Ru2NiCuAl4 (I4mm)

The starting structure is that of RuAl (Pm-3m), with 1/4 of the Ru replaced by Ni and 1/4 of the Ru replaced by Cu in one ordered arrangement.

We optimised the atoms and lattice with plane-wave r2SCAN in our DFT code, keeping the symmetry. We then ran the hybrid HSE06 (our DFT code) on the result. For comparison we relaxed it with PBEsol (our DFT code) and the machine-learned potential SevenNet-0.

Computing times, on virtual CPUs of a shared AMD EPYC server
Method | k-points | One run
r2SCAN (our DFT code) | 10×10×6 | 2.3 min on 1 CPU
r2SCAN (VASP) | 10×10×6 | not given
PBEsol (our DFT code) | 10×10×6 | 1.9 min on 1 CPU
r2SCAN+rVV10 (our DFT code) | 10×10×6 | 1.9 min on 1 CPU
HSE06 (our DFT code) | 10×10×6 | 1.9 min on 8 CPUs
HSE12s (our DFT code) | 10×10×6 | 1.8 min on 8 CPUs
SevenNet-0 | n/a | under 1 s on 1 CPU
One run is the wall time to compute the 8-atom cell from scratch, at fixed geometry with those k-points, plus any analysis of its bands, orbitals and charges, which differs between methods.

The properties listed below are for a state with no moment on Ni. HSE06 tends to make a metal's bands too wide and its moments too large, so a GGA is often nearer to measurement. The density of states is a broadened average over interpolated bands, and can be 20% or more from the value at the Fermi level itself.

The crystal is tetragonal (I4mm). Its primitive cell in POSCAR format:
Ru2NiCuAl4
1.0
0 -4.0203 0
-4.0203 0 0
-2.0102 -2.0102 -6.346
Al Ni Cu Ru
4 1 1 2
Direct
0.4964 0.9964 0.0073
0.9964 0.4964 0.0073
0.2538 0.7538 0.4925
0.7538 0.2538 0.4925
0.3671 0.3671 0.2658
0.6317 0.6317 0.7366
0.1227 0.1227 0.7545
0.8782 0.8782 0.2436

Property | r2SCAN | HSE06 | PBEsol | SevenNet-0
Formation energy (eV/atom) | −0.636 | n/a | −0.581 | −0.649
Volume per atom (Å³) | 12.82 | n/a | 12.77 | 13.04
Bulk modulus (GPa) | n/a | n/a | 184 | 158
Density of states at E_F (states/eV per atom) | 0.33 | 0.20 | 0.37 | n/a
Shear modulus (GPa) | n/a | n/a | 87 | 36
Debye temperature from elasticity (K) | n/a | n/a | 501 | 325
Highest phonon at Γ (cm⁻¹) | n/a | n/a | 385 | 333

It has no band gap in r2SCAN. It has none in HSE06 or HSE12s either.

At 0 K, PBEsol finds no imaginary vibration at the zone centre.